Relaxed structures: Mg3Zn2O5

Hydrostatic pressure was applied to Mg3Zn2O5. The atoms and the lattice relaxed at each pressure.

Mg3Zn2O5 (I4/mmm), relaxed in r2SCAN (VASP):
{"group": "I4/mmm", "cell": {"a": 2.991, "c": 21.168}, "sites": [["Mg", "2a", 0, 0, 0], ["Mg", "4e", 0, 0, 0.4006], ["O", "2b", 0, 0, 0.5], ["O", "4e", 0, 0, 0.0983], ["O", "4e", 0, 0, 0.3013], ["Zn", "4e", 0, 0, 0.1995]]}

Mg3Zn2O5 (I4/mmm), at 3 GPa, relaxed in r2SCAN (VASP):
{"group": "I4/mmm", "cell": {"a": 2.975, "c": 21.056}, "sites": [["Mg", "2a", 0, 0, 0], ["Mg", "4e", 0, 0, 0.4007], ["O", "2b", 0, 0, 0.5], ["O", "4e", 0, 0, 0.0983], ["O", "4e", 0, 0, 0.3014], ["Zn", "4e", 0, 0, 0.1995]]}

Mg3Zn2O5 (I4/mmm), at 3 GPa, relaxed in PBEsol (VASP):
{"group": "I4/mmm", "cell": {"a": 2.98, "c": 21.063}, "sites": [["Mg", "2a", 0, 0, 0], ["Mg", "4e", 0, 0, 0.4003], ["O", "2b", 0, 0, 0.5], ["O", "4e", 0, 0, 0.0986], ["O", "4e", 0, 0, 0.301], ["Zn", "4e", 0, 0, 0.1997]]}

Mg3Zn2O5 (I4/mmm), at 6 GPa, relaxed in r2SCAN (VASP):
{"group": "I4/mmm", "cell": {"a": 2.96, "c": 20.951}, "sites": [["Mg", "2a", 0, 0, 0], ["Mg", "4e", 0, 0, 0.4007], ["O", "2b", 0, 0, 0.5], ["O", "4e", 0, 0, 0.0982], ["O", "4e", 0, 0, 0.3014], ["Zn", "4e", 0, 0, 0.1995]]}

Mg3Zn2O5 (I4/mmm), at 6 GPa, relaxed in PBEsol (VASP):
{"group": "I4/mmm", "cell": {"a": 2.964, "c": 20.955}, "sites": [["Mg", "2a", 0, 0, 0], ["Mg", "4e", 0, 0, 0.4003], ["O", "2b", 0, 0, 0.5], ["O", "4e", 0, 0, 0.0985], ["O", "4e", 0, 0, 0.301], ["Zn", "4e", 0, 0, 0.1997]]}

Mg3Zn2O5 (I4/mmm), at 12 GPa, relaxed in r2SCAN (VASP):
{"group": "I4/mmm", "cell": {"a": 2.933, "c": 20.758}, "sites": [["Mg", "2a", 0, 0, 0], ["Mg", "4e", 0, 0, 0.4007], ["O", "2b", 0, 0, 0.5], ["O", "4e", 0, 0, 0.0982], ["O", "4e", 0, 0, 0.3015], ["Zn", "4e", 0, 0, 0.1994]]}

Mg3Zn2O5 (I4/mmm), at 12 GPa, relaxed in PBEsol (VASP):
{"group": "I4/mmm", "cell": {"a": 2.936, "c": 20.758}, "sites": [["Mg", "2a", 0, 0, 0], ["Mg", "4e", 0, 0, 0.4004], ["O", "2b", 0, 0, 0.5], ["O", "4e", 0, 0, 0.0984], ["O", "4e", 0, 0, 0.3011], ["Zn", "4e", 0, 0, 0.1996]]}
